Relaxed structures: In5GaP4Sb2

One point defect at a time was put into In5GaP4Sb2: In vacancy (site 3 of 5); Sb-on-In antisite (site 3 of 5); In vacancy (site 5 of 5). The perfect cell has 36 atoms. Its lattice was held, and the atoms relaxed.

In5GaP4Sb2 (P3m1), relaxed in r2SCAN+D3(BJ):
{"group": "P3m1", "cell": {"a": 4.25, "c": 21.008}, "sites": [["Ga", "1a", 0, 0, 0.0059], ["In", "1a", 0, 0, 0.5059], ["In", "1b", "1/3", "2/3", 0.156], ["In", "1b", "1/3", "2/3", 0.6648], ["In", "1c", "2/3", "1/3", 0.3157], ["In", "1c", "2/3", "1/3", 0.8555], ["P", "1a", 0, 0, 0.1183], ["P", "1a", 0, 0, 0.6265], ["P", "1b", "1/3", "2/3", 0.2777], ["P", "1c", "2/3", "1/3", 0.9759], ["Sb", "1b", "1/3", "2/3", 0.7983], ["Sb", "1c", "2/3", "1/3", 0.4495]]}

A neutral In vacancy (site 3 of 5) in In5GaP4Sb2 (P3m1), 36-atom cell, spin-polarized, relaxed in r2SCAN:
{"group": "P31m", "cell": {"a": 7.4, "c": 21.103}, "sites": [["Ga", "1a", 0, 0, 0.9913], ["Ga", "2b", "1/3", "2/3", 0.9922], ["In", "2b", "1/3", "2/3", 0.4997], ["In", "3c", 0, 0.3206, 0.3426], ["In", "3c", 0, 0.3351, 0.8406], ["In", "3c", 0, 0.6685, 0.1448], ["In", "3c", 0, 0.6705, 0.6786], ["P", "1a", 0, 0, 0.3875], ["P", "1a", 0, 0, 0.8789], ["P", "2b", "1/3", "2/3", 0.3769], ["P", "2b", "1/3", "2/3", 0.8804], ["P", "3c", 0, 0.337, 0.7192], ["P", "3c", 0, 0.6671, 0.0238], ["Sb", "3c", 0, 0.3347, 0.2052], ["Sb", "3c", 0, 0.749, 0.5451]]}

A neutral In vacancy (site 3 of 5) in In5GaP4Sb2 (P3m1), 36-atom cell, spin-polarized, relaxed in PBEsol:
{"group": "P31m", "cell": {"a": 7.359, "c": 21.005}, "sites": [["Ga", "1a", 0, 0, 0.0081], ["Ga", "2b", "1/3", "2/3", 0.0072], ["In", "2b", "1/3", "2/3", 0.5003], ["In", "3c", 0, 0.3293, 0.3223], ["In", "3c", 0, 0.3318, 0.8553], ["In", "3c", 0, 0.6649, 0.1599], ["In", "3c", 0, 0.6811, 0.6564], ["P", "1a", 0, 0, 0.1213], ["P", "1a", 0, 0, 0.608], ["P", "2b", "1/3", "2/3", 0.1198], ["P", "2b", "1/3", "2/3", 0.6232], ["P", "3c", 0, 0.3331, 0.9764], ["P", "3c", 0, 0.6628, 0.2816], ["Sb", "3c", 0, 0.2481, 0.4562], ["Sb", "3c", 0, 0.6659, 0.7939]]}

A neutral In vacancy (site 3 of 5) in In5GaP4Sb2 (P3m1), 36-atom cell, spin-polarized, relaxed in r2SCAN+D3(BJ):
{"group": "P31m", "cell": {"a": 7.361, "c": 21.008}, "sites": [["Ga", "1a", 0, 0, 0.9914], ["Ga", "2b", "1/3", "2/3", 0.9923], ["In", "2b", "1/3", "2/3", 0.4998], ["In", "3c", 0, 0.32, 0.343], ["In", "3c", 0, 0.3351, 0.8404], ["In", "3c", 0, 0.6684, 0.1449], ["In", "3c", 0, 0.6702, 0.6782], ["P", "1a", 0, 0, 0.3889], ["P", "1a", 0, 0, 0.8788], ["P", "2b", "1/3", "2/3", 0.377], ["P", "2b", "1/3", "2/3", 0.8803], ["P", "3c", 0, 0.3369, 0.7189], ["P", "3c", 0, 0.667, 0.0237], ["Sb", "3c", 0, 0.3345, 0.2056], ["Sb", "3c", 0, 0.7491, 0.5446]]}

A neutral Sb-on-In antisite (site 3 of 5) in In5GaP4Sb2 (P3m1), 36-atom cell, relaxed in r2SCAN:
{"group": "P31m", "cell": {"a": 7.4, "c": 21.103}, "sites": [["Ga", "1a", 0, 0, 0.9942], ["Ga", "2b", "1/3", "2/3", 0.9944], ["In", "2b", "1/3", "2/3", 0.4936], ["In", "3c", 0, 0.3327, 0.8467], ["In", "3c", 0, 0.3356, 0.331], ["In", "3c", 0, 0.6658, 0.6894], ["In", "3c", 0, 0.6698, 0.1429], ["P", "1a", 0, 0, 0.3577], ["P", "1a", 0, 0, 0.8826], ["P", "2b", "1/3", "2/3", 0.3727], ["P", "2b", "1/3", "2/3", 0.8824], ["P", "3c", 0, 0.332, 0.7252], ["P", "3c", 0, 0.6678, 0.0231], ["Sb", "1a", 0, 0, 0.4926], ["Sb", "3c", 0, 0.3377, 0.1985], ["Sb", "3c", 0, 0.6645, 0.5554]]}

A neutral Sb-on-In antisite (site 3 of 5) in In5GaP4Sb2 (P3m1), 36-atom cell, relaxed in PBEsol:
{"group": "P31m", "cell": {"a": 7.359, "c": 21.005}, "sites": [["Ga", "1a", 0, 0, 0.0063], ["Ga", "2b", "1/3", "2/3", 0.0056], ["In", "2b", "1/3", "2/3", 0.5044], ["In", "3c", 0, 0.3297, 0.8577], ["In", "3c", 0, 0.333, 0.3109], ["In", "3c", 0, 0.6609, 0.6666], ["In", "3c", 0, 0.667, 0.1537], ["P", "1a", 0, 0, 0.118], ["P", "1a", 0, 0, 0.6472], ["P", "2b", "1/3", "2/3", 0.1179], ["P", "2b", "1/3", "2/3", 0.6256], ["P", "3c", 0, 0.3319, 0.9775], ["P", "3c", 0, 0.667, 0.2751], ["Sb", "1a", 0, 0, 0.5129], ["Sb", "3c", 0, 0.3299, 0.4448], ["Sb", "3c", 0, 0.6615, 0.7999]]}

A neutral Sb-on-In antisite (site 3 of 5) in In5GaP4Sb2 (P3m1), 36-atom cell, relaxed in r2SCAN+D3(BJ):
{"group": "P31m", "cell": {"a": 7.361, "c": 21.008}, "sites": [["Ga", "1a", 0, 0, 0.9941], ["Ga", "2b", "1/3", "2/3", 0.9945], ["In", "2b", "1/3", "2/3", 0.4942], ["In", "3c", 0, 0.3328, 0.8466], ["In", "3c", 0, 0.3366, 0.3313], ["In", "3c", 0, 0.6659, 0.6894], ["In", "3c", 0, 0.6701, 0.1427], ["P", "1a", 0, 0, 0.356], ["P", "1a", 0, 0, 0.8825], ["P", "2b", "1/3", "2/3", 0.3732], ["P", "2b", "1/3", "2/3", 0.8824], ["P", "3c", 0, 0.3321, 0.7252], ["P", "3c", 0, 0.6679, 0.0229], ["Sb", "1a", 0, 0, 0.4912], ["Sb", "3c", 0, 0.3381, 0.1988], ["Sb", "3c", 0, 0.6661, 0.5556]]}

A neutral In vacancy (site 5 of 5) in In5GaP4Sb2 (P3m1), 36-atom cell, spin-polarized, relaxed in r2SCAN:
{"group": "P31m", "cell": {"a": 7.4, "c": 21.103}, "sites": [["Ga", "3c", 0, 0.3222, 0.9979], ["In", "1a", 0, 0, 0.6843], ["In", "2b", "1/3", "2/3", 0.1497], ["In", "2b", "1/3", "2/3", 0.6859], ["In", "3c", 0, 0.3362, 0.4902], ["In", "3c", 0, 0.6676, 0.8469], ["In", "3c", 0, 0.6708, 0.3286], ["P", "1a", 0, 0, 0.0334], ["P", "2b", "1/3", "2/3", 0.0277], ["P", "3c", 0, 0.3338, 0.8844], ["P", "3c", 0, 0.3373, 0.3702], ["P", "3c", 0, 0.6674, 0.7237], ["Sb", "1a", 0, 0, 0.5482], ["Sb", "2b", "1/3", "2/3", 0.5505], ["Sb", "3c", 0, 0.7492, 0.1954]]}

A neutral In vacancy (site 5 of 5) in In5GaP4Sb2 (P3m1), 36-atom cell, spin-polarized, relaxed in PBEsol:
{"group": "P31m", "cell": {"a": 7.359, "c": 21.005}, "sites": [["Ga", "3c", 0, 0.6764, 0], ["In", "1a", 0, 0, 0.3153], ["In", "2b", "1/3", "2/3", 0.3137], ["In", "2b", "1/3", "2/3", 0.8503], ["In", "3c", 0, 0.329, 0.6728], ["In", "3c", 0, 0.3328, 0.1524], ["In", "3c", 0, 0.6636, 0.511], ["P", "1a", 0, 0, 0.9638], ["P", "2b", "1/3", "2/3", 0.9724], ["P", "3c", 0, 0.3327, 0.2758], ["P", "3c", 0, 0.6626, 0.6313], ["P", "3c", 0, 0.667, 0.1142], ["Sb", "1a", 0, 0, 0.452], ["Sb", "2b", "1/3", "2/3", 0.4495], ["Sb", "3c", 0, 0.248, 0.8065]]}

A neutral In vacancy (site 5 of 5) in In5GaP4Sb2 (P3m1), 36-atom cell, spin-polarized, relaxed in r2SCAN+D3(BJ):
{"group": "P31m", "cell": {"a": 7.361, "c": 21.008}, "sites": [["Ga", "3c", 0, 0.3222, 0.9984], ["In", "1a", 0, 0, 0.6843], ["In", "2b", "1/3", "2/3", 0.1497], ["In", "2b", "1/3", "2/3", 0.686], ["In", "3c", 0, 0.3363, 0.4899], ["In", "3c", 0, 0.6676, 0.8471], ["In", "3c", 0, 0.6703, 0.3281], ["P", "1a", 0, 0, 0.0343], ["P", "2b", "1/3", "2/3", 0.0276], ["P", "3c", 0, 0.3337, 0.8848], ["P", "3c", 0, 0.3371, 0.3698], ["P", "3c", 0, 0.6674, 0.7238], ["Sb", "1a", 0, 0, 0.5482], ["Sb", "2b", "1/3", "2/3", 0.5507], ["Sb", "3c", 0, 0.749, 0.1949]]}
